Relaxed structures: Cs2AgInF6

Films of Cs2AgInF6 with (110) faces were cut to different thicknesses. Each has the bulk's composition, and bare surfaces. The in-plane lattice was held at the bulk's, and all atoms relaxed.

The (110) surface of Cs2AgInF6 (Fm-3m), 6.4 Å film, relaxed in PBEsol (Quantum ESPRESSO):
20
Lattice="6.367 0 0 0 9.0042 0 0 0 19.1314" pbc="T T F"
F 1.582 4.502 6.772
F 4.785 4.502 6.772
Cs 0 2.373 7.927
Cs 0 6.632 7.927
In 3.183 4.502 7.991
Ag 3.183 0 8.109
F 3.183 2.321 8.084
F 3.183 6.684 8.084
F 1.37 0 9.54
F 4.997 0 9.54
F 1.814 4.502 9.591
F 4.553 4.502 9.591
F 0 2.181 11.048
Ag 0 4.502 11.022
F 0 6.823 11.048
In 0 0 11.141
Cs 3.183 2.129 11.204
Cs 3.183 6.875 11.204
F 1.602 0 12.359
F 4.765 0 12.359

The (110) surface of Cs2AgInF6 (Fm-3m), 9.6 Å film, relaxed in PBEsol (Quantum ESPRESSO):
30
Lattice="6.367 0 0 0 9.0042 0 0 0 22.3152" pbc="T T F"
F 1.589 4.502 6.699
F 4.778 4.502 6.699
Cs 0 2.42 7.94
In 3.183 4.502 7.927
Cs 0 6.584 7.94
F 3.183 2.307 8.033
F 3.183 6.697 8.033
Ag 3.183 0 8.107
F 1.76 4.502 9.487
F 4.607 4.502 9.487
F 1.437 0 9.656
F 4.93 0 9.656
In 0 0 11.158
F 0 2.083 11.158
Cs 3.183 2.312 11.158
Ag 0 4.502 11.158
Cs 3.183 6.692 11.158
F 0 6.922 11.158
F 1.437 0 12.659
F 4.93 0 12.659
F 1.76 4.502 12.828
F 4.607 4.502 12.828
Ag 3.183 0 14.208
F 3.183 2.307 14.282
F 3.183 6.697 14.282
Cs 0 2.42 14.375
In 3.183 4.502 14.388
Cs 0 6.584 14.375
F 1.589 4.502 15.616
F 4.778 4.502 15.616

The (110) surface of Cs2AgInF6 (Fm-3m), 12.7 Å film, relaxed in PBEsol (Quantum ESPRESSO):
40
Lattice="6.367 0 0 0 9.0042 0 0 0 25.499" pbc="T T F"
F 1.591 4.502 6.719
F 4.776 4.502 6.719
Cs 0 2.419 7.942
Cs 0 6.586 7.942
In 3.183 4.502 7.951
Ag 3.183 0 8.088
F 3.183 2.311 8.052
F 3.183 6.694 8.052
F 1.765 4.502 9.516
F 4.601 4.502 9.516
F 1.426 0 9.613
F 4.941 0 9.613
In 0 0 11.127
F 0 2.084 11.13
F 0 6.92 11.13
Cs 3.183 2.285 11.169
Ag 0 4.502 11.171
Cs 3.183 6.719 11.169
F 1.486 0 12.585
F 4.881 0 12.585
F 1.697 4.502 12.914
F 4.67 4.502 12.914
Ag 3.183 0 14.328
Cs 0 2.217 14.33
Cs 0 6.787 14.33
F 3.183 2.418 14.369
In 3.183 4.502 14.372
F 3.183 6.586 14.369
F 1.757 4.502 15.886
F 4.61 4.502 15.886
F 1.418 0 15.983
F 4.949 0 15.983
F 0 2.191 17.447
Ag 0 4.502 17.41
F 0 6.813 17.447
In 0 0 17.548
Cs 3.183 2.084 17.557
Cs 3.183 6.921 17.557
F 1.592 0 18.78
F 4.775 0 18.78
